Relaxed structures: Li3Cd

In Li3Cd, every Cd atom was replaced by Na, Zn or In. Each began in the structure of Li3Cd, and the atoms and the lattice relaxed within its symmetry.

Li3Cd (Fm-3m), relaxed in PBEsol (VASP):
{"group": "Fm-3m", "cell": {"a": 6.562}, "sites": [["Cd", "4a", 0, 0, 0], ["Li", "4b", 0, 0, 0.5], ["Li", "8c", 0.25, 0.25, 0.25]]}

Li3In (Fm-3m), held on the lattice of Li3Cd, relaxed in PBEsol (VASP):
{"group": "Fm-3m", "cell": {"a": 6.564}, "sites": [["In", "4a", 0, 0, 0], ["Li", "4b", 0, 0, 0.5], ["Li", "8c", 0.25, 0.25, 0.25]]}
